Ba4Au2CuAgAs4 (Imm2)

Ba4Au2CuAgAs4 was derived from Ba2AuCuAs2 (P-6m2) by replacing 50% of the Cu by Ag in an ordered pattern.

How was it computed?
r2SCAN: meta-GGA DFT (our DFT code), gave the structure
HSE06: hybrid DFT (our DFT code), relaxed for itself
PBEsol: plane-wave DFT (our DFT code), relaxed for itself

Computing times, on virtual CPUs of a shared AMD EPYC server
Method | k-points | One run
r2SCAN (our DFT code) | 7×7×7 | 4.1 min on 2 CPUs
PBEsol (our DFT code) | 7×7×7 | 4.5 min on 1 CPU
rMS-RPBEl (VASP) | 7×7×7 | not given
r2SCAN+rVV10 (our DFT code) | 7×7×7 | 2 min on 2 CPUs
HSE06 (our DFT code) | 7×7×7 | 2.5 min on 16 CPUs
HSEsol (our DFT code) | 7×7×7 | 3.9 min on 16 CPUs
One run is the wall time to compute the 12-atom cell from scratch, at fixed geometry with those k-points, plus any analysis of its bands, orbitals and charges, which differs between methods.

HSE06 tends to make a metal's bands too wide and its moments too large, so a GGA is often nearer to measurement. The density of states is a broadened average over interpolated bands, and can be 20% or more from the value at the Fermi level itself.

What does the calculation predict?
Property | Method and value
Formation energy (eV/atom) | r2SCAN gives −1.005, HSE06 gives −0.978, PBEsol gives −0.863
Volume per atom (Å³) | r2SCAN gives 27.08, HSE06 gives 27.12, PBEsol gives 26.04
Bulk modulus (GPa) | PBEsol gives 58
Density of states within 0.4 eV of E_F (states/eV per atom) | r2SCAN gives 0.09, HSE06 gives 0.04, PBEsol gives 0.17
Shear modulus (GPa) | PBEsol gives 33
Debye temperature from elasticity (K) | PBEsol gives 235

It has no band gap in r2SCAN. It has none in HSE06 or HSEsol either.

What is known of its stability?
At 0 K, r2SCAN finds no imaginary vibration at the zone centre. Its r2SCAN energy of mixing from Ba2AuCuAs2 and Ba2AuAgAs2 in the P-6m2 structure is −3 meV/atom.

Where are the atoms?
Orthorhombic, Imm2 (No. 44), with a = 4.533 Å, b = 18.246 Å, c = 7.856 Å
Ag 2a (0, 0, 0.666)
Cu 2b (1/2, 0, 0.167)
As 4d (0, 0.2482, 0.667), 2b (0, 1/2, 0.349), 2a (0, 0, 0.321)
Ba 4d (0, 0.1251, 0.002), 4d (0, 0.3759, 0.998)
Au 4d (0, 0.2503, 0.333)